Relaxed structures: RhO2

The crystal structure of RhO2 was changed from rutile to fluorite or anatase. The composition was held, and the atoms and the lattice relaxed within each structure's symmetry.

RhO2 (Fm-3m), relaxed in PBEsol (Quantum ESPRESSO):
{"group": "Fm-3m", "cell": {"a": 4.854}, "sites": [["O", "8c", 0.25, 0.25, 0.25], ["Rh", "4a", 0, 0, 0]]}

RhO2 (I41/amd), relaxed in PBEsol (Quantum ESPRESSO):
{"group": "I4_1/amd", "origin": 2, "cell": {"a": 3.853, "c": 9.52}, "sites": [["O", "8e", 0, 0.25, 0.0836], ["Rh", "4a", 0, 0.25, 0.875]]}
